Relaxed structures: Co

Films of Co with (0001) faces were cut to different thicknesses. Each has the bulk's composition, and bare surfaces. The in-plane lattice was held at the bulk's, and all atoms relaxed.

The (0001) surface of Co (P63/mmc), 7.9 Å film, spin-polarized, relaxed in PBEsol (VASP):
4
Lattice="2.4524 0 0 -1.2262 2.1239 0 0 0 18.9437" pbc="T T F"
Co 0 1.416 6.534
Co 1.226 0.708 8.453
Co 0 1.416 10.491
Co 1.226 0.708 12.409

The (0001) surface of Co (P63/mmc), 11.9 Å film, spin-polarized, relaxed in PBEsol (VASP):
6
Lattice="2.4524 0 0 -1.2262 2.1239 0 0 0 22.9061" pbc="T T F"
Co 0 1.416 6.535
Co 1.226 0.708 8.46
Co 0 1.416 10.476
Co 1.226 0.708 12.431
Co 0 1.416 14.446
Co 1.226 0.708 16.371

The (0001) surface of Co (P63/mmc), 15.8 Å film, spin-polarized, relaxed in PBEsol (VASP):
8
Lattice="2.4524 0 0 -1.2262 2.1239 0 0 0 26.8686" pbc="T T F"
Co 0 1.416 6.536
Co 1.226 0.708 8.461
Co 0 1.416 10.474
Co 1.226 0.708 12.439
Co 0 1.416 14.43
Co 1.226 0.708 16.395
Co 0 1.416 18.407
Co 1.226 0.708 20.332
